BaNiAlF7 (C2/c)

The starting structure is that of BaCuInF7 (C2/c), with Cu replaced by Ni, and In replaced by Al.

VASP relaxed the atoms and the lattice in PBE+U, with PBE PAW potentials (F, Al, Ni_pv, Ba_sv_GW), a 520 eV cutoff, Gaussian smearing of 0.05 eV, U = 6.2 eV on Ni d and 4×4×4 k-points along the computed cell's own vectors. r2SCAN was run once at that geometry, with no U, from the same starting spins. The spins are collinear and spin–orbit coupling is left out, so no moment has an orbital part. An atom's moment is the part within a sphere round it, so the atoms' moments needn't add up to the cell's. In a test, such moments on V to Ni lay typically 0.2 to 0.4 μB from measured ordered moments. In a test, a search of spin orders like the one below ended with antiparallel spins for three in four known antiferromagnets, and with parallel ones for seven in eight ferromagnets.

Computing times, on virtual CPUs of a shared server
Method | k-points | Work | Runs | Total CPU time
PBE+U (VASP) | 4×4×4 | 1 cell of 20 atoms, relaxed | 4 | 18 h
r2SCAN (VASP) | 4×4×4 | 1 cell of 20 atoms, fixed geometry | 1 | 3 h
A total includes any relaxation, mostly from another method's geometry, and further runs for band edges, spin states, other properties or references, whose cells and meshes can differ.

The PBE+U formation energy is against the pure elements, each relaxed by the same method but with no U on Ni. It includes the fitted corrections of Wang et al. (2021) that the Materials Project uses: −0.462 eV for each F and −2.541 eV for each Ni. In a test on known compounds, such values lay typically 0.05 eV per atom from measured enthalpies, and over 0.18 in one case of ten. It doesn't show whether the crystal is stable against other compounds.

Net spin moment of the 20-atom cell: PBE+U gives 4.00 μB, r2SCAN gives 4.00 μB
Formation energy: PBE+U gives −3.487 eV/atom
Volume: PBE+U gives 13.61 Å³ per atom

In PBE+U the state given has parallel spins, and a gap at the computed k-points. Its spins started with sizes of 3 μB on Ni. The crystal was first relaxed from a start with parallel spins, and one other pattern of signs was then tried at that geometry. The first state is the one given. The other had antiparallel spins that cancel, and lay within 1 meV per atom of Ni of it, above or below. So small a difference leaves the true order open. The relaxation kept the symmetry of the atoms and their starting spins. Any distortions of under 0.02 Å were then averaged out.

The crystal is monoclinic (C2/c). Its 20-atom cell in JSON:
{"lattice_angstrom": [[4.6807, -4.6735, 0.1613], [4.6807, 4.6735, 0.1613], [-4.1725, 0.0, 6.0788]], "species": ["F", "F", "F", "F", "F", "F", "F", "F", "F", "F", "F", "F", "F", "F", "Al", "Al", "Ni", "Ni", "Ba", "Ba"], "fractional": [[0.2984, 0.0473, 0.1567], [0.0473, 0.2984, 0.6567], [0.7016, 0.9527, 0.8433], [0.9527, 0.7016, 0.3433], [0.9336, 0.0664, 0.25], [0.0664, 0.9336, 0.75], [0.4945, 0.705, 0.9786], [0.5055, 0.295, 0.0214], [0.705, 0.4945, 0.4786], [0.7156, 0.9919, 0.4568], [0.9919, 0.7156, 0.9568], [0.0081, 0.2844, 0.0432], [0.295, 0.5055, 0.5214], [0.2844, 0.0081, 0.5432], [0.0, 0.0, 0.5], [0.0, 0.0, 0.0], [0.5, 0.0, 0.0], [0.0, 0.5, 0.5], [0.6335, 0.3665, 0.75], [0.3665, 0.6335, 0.25]]}

Spin moments in μB, in the same order of atoms:
PBE+U: 0.02 0.02 0.02 0.02 0.01 0.01 0.02 0.02 0.02 0.00 0.00 0.00 0.02 0.00 0.00 0.00 1.84 1.84 0.00 0.00
r2SCAN: 0.04 0.04 0.04 0.04 0.02 0.02 0.03 0.03 0.03 0.00 0.00 0.00 0.03 0.00 0.00 0.00 1.77 1.77 0.00 0.00